Computed properties of In3PAsBi (Imm2)

This crystal was built from In3PAsSb (Imm2; itself made from InAs by substitution) by replacing Sb by Bi.

Structure relaxed by PBEsol in the program VASP. Relaxed separately: the machine-learned potential MACE-MPA-0.

Computing times, on virtual CPUs of a shared server
Method | k-points | One run
PBEsol (VASP) | 8×8×8 | 4.3 min on 1 CPU
TPSS (VASP) | 8×8×8 | 11 min on 2 CPUs
MACE-MPA-0 | n/a | under 1 s on 1 CPU
One run is the wall time to compute the 6-atom cell from scratch, at fixed geometry with those k-points, plus any analysis of its bands, orbitals and charges, which differs between methods.

The formation energy's elemental references include orthorhombic P.

Property | Method and value
Formation energy (eV/atom) | PBEsol gives −0.064, MACE-MPA-0 gives −0.121
Volume per atom (Å³) | PBEsol gives 30.16, MACE-MPA-0 gives 31.68
Bulk modulus (GPa) | MACE-MPA-0 gives 49
Highest TO phonon at Γ (cm⁻¹) | MACE-MPA-0 gives 272

It has no band gap in PBEsol.

At 0 K, local-orbital LDA in the program CP2K finds no imaginary vibration at the zone centre.

The crystal is orthorhombic (Imm2). Its primitive cell in POSCAR format:
In3PAsBi
1.0
0 4.3923 0
4.3926 0 0
2.1963 2.1961 -9.3805
P As In Bi
1 1 3 1
Direct
0.9942 0.9942 0.0115
0.3408 0.3408 0.3183
0.4203 0.9203 0.1594
0.7612 0.2612 0.4776
0.0685 0.5685 0.863
0.6649 0.6649 0.6702